Computed properties of Cr2OTeCl2 (Pmm2)

This crystal was derived from Cr2OSBr2 (Pmm2; itself made from CrSBr by substitution) by replacing S by Te, then replacing Br by Cl.

How was it computed?
Structure relaxed by rev-vdW-DF2 in the program VASP.

Computing times, on virtual CPUs of a shared server
Method | k-points | One run
rev-vdW-DF2 (VASP) | 11×6×5 | 3.2 min on 8 CPUs
One run is the wall time to compute the 6-atom cell from scratch, at fixed geometry with those k-points, plus any analysis of its bands, orbitals and charges, which differs between methods.

A machine-learned potential finds that this structure, once disturbed, distorts and gains at least 198 meV per atom. The density of states is a broadened average over interpolated bands, and can be 20% or more from the value at the Fermi level itself. rev-vdW-DF2 often misses the gap of magnetic compounds like this one. The spins were started parallel, and another order may lie lower.

Where are the atoms?
The crystal is orthorhombic (Pmm2). Its primitive cell in extended XYZ format, in Å:
6
Lattice="3.1576 0 0 0 5.6188 0 0 0 7.5555" pbc="T T T"
O 0 0 0.172
Te 1.579 2.809 6.596
Cr 1.579 0 6.737
Cr 0 2.809 1.3
Cl 0 0 4.919
Cl 1.579 2.809 2.942

What does the calculation predict?
Property | rev-vdW-DF2
Formation energy (eV/atom) | −0.830
Spin moment per atom (μB) | 1.09
Volume per atom (Å³) | 22.34
Density of states at E_F (states/eV per atom) | 0.59

It has no band gap in rev-vdW-DF2, and the states at the Fermi level are mainly Cr d.